Crystal record: Mg3BeZn2S6 (Cm)

This crystal was derived from Mg3HgZn2S6 (Cm; itself made from ZnS by substitution) by rearranging the Mg and Hg atoms into a pattern of space group Cm, then replacing Hg by Be.

How was it computed?
PBEsol: plane-wave DFT (VASP), gave the structure
G0W0@r2SCAN: many-body GW (VASP), at the PBEsol geometry

Computing times, on virtual CPUs of a shared Intel Xeon server
Method | k-points | One run
PBEsol (VASP) | 7×4×3 | 3.9 min on 1 CPU
r2SCAN (VASP) | 7×4×3 | 7.5 min on 2 CPUs
HSE06 (VASP) | 4×2×2 | 2.3 min on 8 CPUs
G0W0@r2SCAN (VASP) | 3×3×1 | 5.9 min on 16 CPUs
evGW@r2SCAN (VASP) | 3×3×1 | 11 min on 16 CPUs
One run is the wall time to compute the 12-atom cell from scratch, at fixed geometry with those k-points, plus any analysis of its bands, orbitals and charges, which differs between methods. Semilocal runs correct the energies, forces and stresses of HSE06 (VASP) for a coarse k-mesh, and a single run's time leaves them out.

The G0W0@r2SCAN gap is rough, as its basis and k-mesh aren't fully converged. The formation energy's elemental references include the S8 molecule.

What does the calculation predict?
Band gap (eV): PBEsol gives 2.96, G0W0@r2SCAN gives 4.82
Formation energy (eV/atom): PBEsol gives −1.122
Volume per atom (Å³): PBEsol gives 19.89

In PBEsol the gap is direct; the valence edge is mainly S p; the conduction edge is mainly S s and Zn s. evGW@r2SCAN tends to overestimate gaps. The self-consistent evGW@r2SCAN in the program VASP gives a band gap of 5.25 eV.

What is known of its stability?
At 0 K, the machine-learned potential PET-OMAD-S finds no imaginary vibration in a supercell of 24 atoms.

Where are the atoms?
data_Mg3BeZn2S6
_symmetry_space_group_name_H-M 'Cm'
_symmetry_Int_Tables_number 8
_cell_length_a 14.224
_cell_length_b 3.812
_cell_length_c 9.108
_cell_angle_alpha 90
_cell_angle_beta 104.89
_cell_angle_gamma 90
loop_
_atom_site_label
_atom_site_fract_x
_atom_site_fract_y
_atom_site_fract_z
Mg1 0.8853 0 0.7766
Be1 0.219 0 0.4406
Mg2 0.9443 0 0.3899
S1 0.0197 0 0.657
S2 0.7308 0 0.5706
S3 0.3356 0 0.3353
S4 0.0829 0 0.2727
S5 0.6746 0 0.9722
S6 0.4085 0 0.9468
Zn1 0.6138 0 0.7096
Zn2 0.562 0 0.1159
Mg3 0.2736 0 0.0628